AgSmSe2 (R-3m)

This crystal was derived from NaSmSe2 (R-3m) by replacing Na by Ag.

PBEsol: plane-wave DFT (VASP), gave the structure
r2SCAN+SOC: meta-GGA DFT (VASP), at the PBEsol geometry
PET-OMat-S: machine-learned potential, relaxed for itself

Computing times, on virtual CPUs of a shared Intel Xeon server
Method | k-points | One run
PBEsol (VASP) | 11×11×11 | 2.1 min on 8 CPUs
r2SCAN+SOC (VASP) | 11×11×11 | 32 min on 16 CPUs
mBEEF (VASP) | 11×11×11 | 74 min on 2 CPUs
r2SCAN (VASP) | 11×11×11 | 4.9 min on 16 CPUs
PET-OMat-S | n/a | under 1 s on 1 CPU
One run is the wall time to compute the 4-atom cell from scratch, at fixed geometry with those k-points, plus any analysis of its bands, orbitals and charges, which differs between methods.

A machine-learned potential finds that this structure, once disturbed, distorts and gains at least 39 meV per atom. PBEsol: Without U the 4f levels lie too near the Fermi level. r2SCAN+SOC: Without U the 4f levels lie too near the Fermi level; the spins' axis needn't be the easy one; such a functional's orbital moments tend to be too small, by 30 to 50% in metallic Fe and Co and several times over in CoO; the orbital moments and any gap depend on which of an open shell's states the run finds, which needn't be the lowest. The spins were started parallel, and another order may lie lower.

The crystal is trigonal (R-3m). Its primitive cell in extended XYZ format, in Å:
4
Lattice="2.1233 3.6777 0 -2.1233 3.6777 0 0 -2.4518 5.9622" pbc="T T T"
Ag 0 0 0
Se 0 0 4.536
Se 0 4.904 1.426
Sm 0 2.452 2.981

Property | PBEsol | r2SCAN+SOC | PET-OMat-S
Formation energy (eV/atom) | −1.070 | n/a | −1.164
Spin moment per atom (μB) | 1.25 | 1.26 | n/a
Volume per atom (Å³) | 23.28 | n/a | 25.20
Bulk modulus (GPa) | n/a | n/a | 55

It has no band gap in PBEsol, and the states at the Fermi level are mainly Sm f. The hybrid HSE06 in the program VASP has no result, as it failed a test of convergence.

At 0 K, PET-OMat-S finds it unstable, with imaginary vibration in a supercell of 32 atoms (down to 36i cm⁻¹).